Relaxed structures: HfFeCoGa

In HfFeCoGa, one Ga atom in 8 was replaced by Zn, Ge or Sn. All runs used one cell of 32 atoms, in which the atoms and the lattice relaxed.

Zn substituting for Ga in HfFeCoGa (F-43m), 1 in 8, relaxed in r2SCAN:
{"group": "F-43m", "cell": {"a": 11.918}, "sites": [["Co", "16e", 0.1243, 0.1243, 0.8757], ["Co", "16e", 0.1251, 0.1251, 0.3749], ["Fe", "16e", 0.1244, 0.1244, 0.6244], ["Fe", "16e", 0.1252, 0.1252, 0.1252], ["Ga", "4c", 0.25, 0.25, 0.25], ["Ga", "24f", 0, 0, 0.2499], ["Hf", "4a", 0, 0, 0], ["Hf", "4b", 0, 0, 0.5], ["Hf", "24g", 0.0011, 0.25, 0.75], ["Zn", "4d", 0.25, 0.25, 0.75]]}

Zn substituting for Ga in HfFeCoGa (F-43m), 1 in 8, relaxed in PBEsol:
{"group": "F-43m", "cell": {"a": 11.861}, "sites": [["Co", "16e", 0.1243, 0.1243, 0.8757], ["Co", "16e", 0.1251, 0.1251, 0.3749], ["Fe", "16e", 0.1243, 0.1243, 0.6243], ["Fe", "16e", 0.1251, 0.1251, 0.1251], ["Ga", "4c", 0.25, 0.25, 0.25], ["Ga", "24f", 0, 0, 0.25], ["Hf", "4a", 0, 0, 0], ["Hf", "4b", 0, 0, 0.5], ["Hf", "24g", 0.0011, 0.25, 0.75], ["Zn", "4d", 0.25, 0.25, 0.75]]}

Zn substituting for Ga in HfFeCoGa (F-43m), 1 in 8, relaxed in HSE06:
{"group": "F-43m", "cell": {"a": 11.93}, "sites": [["Co", "16e", 0.1241, 0.1241, 0.8759], ["Co", "16e", 0.1251, 0.1251, 0.3749], ["Fe", "16e", 0.1243, 0.1243, 0.6243], ["Fe", "16e", 0.1252, 0.1252, 0.1252], ["Ga", "4c", 0.25, 0.25, 0.25], ["Ga", "24f", 0, 0, 0.2499], ["Hf", "4a", 0, 0, 0], ["Hf", "4b", 0, 0, 0.5], ["Hf", "24g", 0.0011, 0.25, 0.75], ["Zn", "4d", 0.25, 0.25, 0.75]]}

Ge substituting for Ga in HfFeCoGa (F-43m), 1 in 8, relaxed in r2SCAN:
{"group": "F-43m", "cell": {"a": 11.912}, "sites": [["Co", "16e", 0.1249, 0.1249, 0.3751], ["Co", "16e", 0.1256, 0.1256, 0.8744], ["Fe", "16e", 0.1249, 0.1249, 0.1249], ["Fe", "16e", 0.1258, 0.1258, 0.6258], ["Ga", "4c", 0.25, 0.25, 0.25], ["Ga", "24f", 0, 0, 0.2501], ["Ge", "4d", 0.25, 0.25, 0.75], ["Hf", "4a", 0, 0, 0], ["Hf", "4b", 0, 0, 0.5], ["Hf", "24g", 0.0007, 0.25, 0.25]]}

Ge substituting for Ga in HfFeCoGa (F-43m), 1 in 8, relaxed in PBEsol:
{"group": "F-43m", "cell": {"a": 11.859}, "sites": [["Co", "16e", 0.1248, 0.1248, 0.3752], ["Co", "16e", 0.1256, 0.1256, 0.8744], ["Fe", "16e", 0.1249, 0.1249, 0.1249], ["Fe", "16e", 0.1259, 0.1259, 0.6259], ["Ga", "4c", 0.25, 0.25, 0.25], ["Ga", "24f", 0, 0, 0.2501], ["Ge", "4d", 0.25, 0.25, 0.75], ["Hf", "4a", 0, 0, 0], ["Hf", "4b", 0, 0, 0.5], ["Hf", "24g", 0.0007, 0.25, 0.25]]}

Ge substituting for Ga in HfFeCoGa (F-43m), 1 in 8, relaxed in HSE06:
{"group": "F-43m", "cell": {"a": 11.915}, "sites": [["Co", "16e", 0.1249, 0.1249, 0.3751], ["Co", "16e", 0.1258, 0.1258, 0.8742], ["Fe", "16e", 0.1249, 0.1249, 0.1249], ["Fe", "16e", 0.1258, 0.1258, 0.6258], ["Ga", "4c", 0.25, 0.25, 0.25], ["Ga", "24f", 0, 0, 0.2502], ["Ge", "4d", 0.25, 0.25, 0.75], ["Hf", "4a", 0, 0, 0], ["Hf", "4b", 0, 0, 0.5], ["Hf", "24g", 0.0008, 0.25, 0.25]]}

Sn substituting for Ga in HfFeCoGa (F-43m), 1 in 8, relaxed in r2SCAN:
{"group": "F-43m", "cell": {"a": 11.973}, "sites": [["Co", "16e", 0.1233, 0.1233, 0.8767], ["Co", "16e", 0.1249, 0.1249, 0.3751], ["Fe", "16e", 0.1235, 0.1235, 0.6235], ["Fe", "16e", 0.1249, 0.1249, 0.1249], ["Ga", "4c", 0.25, 0.25, 0.25], ["Ga", "24f", 0, 0, 0.2501], ["Hf", "4a", 0, 0, 0], ["Hf", "4b", 0, 0, 0.5], ["Hf", "24g", 0.0028, 0.25, 0.25], ["Sn", "4d", 0.25, 0.25, 0.75]]}

Sn substituting for Ga in HfFeCoGa (F-43m), 1 in 8, relaxed in PBEsol:
{"group": "F-43m", "cell": {"a": 11.919}, "sites": [["Co", "16e", 0.1232, 0.1232, 0.8768], ["Co", "16e", 0.1249, 0.1249, 0.3751], ["Fe", "16e", 0.1234, 0.1234, 0.6234], ["Fe", "16e", 0.1249, 0.1249, 0.1249], ["Ga", "4c", 0.25, 0.25, 0.25], ["Ga", "24f", 0, 0, 0.2501], ["Hf", "4a", 0, 0, 0], ["Hf", "4b", 0, 0, 0.5], ["Hf", "24g", 0.0027, 0.25, 0.25], ["Sn", "4d", 0.25, 0.25, 0.75]]}

Sn substituting for Ga in HfFeCoGa (F-43m), 1 in 8, relaxed in HSE06:
{"group": "F-43m", "cell": {"a": 11.976}, "sites": [["Co", "16e", 0.1237, 0.1237, 0.8763], ["Co", "16e", 0.1249, 0.1249, 0.3751], ["Fe", "16e", 0.1236, 0.1236, 0.6236], ["Fe", "16e", 0.1248, 0.1248, 0.1248], ["Ga", "4c", 0.25, 0.25, 0.25], ["Ga", "24f", 0, 0, 0.25], ["Hf", "4a", 0, 0, 0], ["Hf", "4b", 0, 0, 0.5], ["Hf", "24g", 0.0028, 0.25, 0.25], ["Sn", "4d", 0.25, 0.25, 0.75]]}
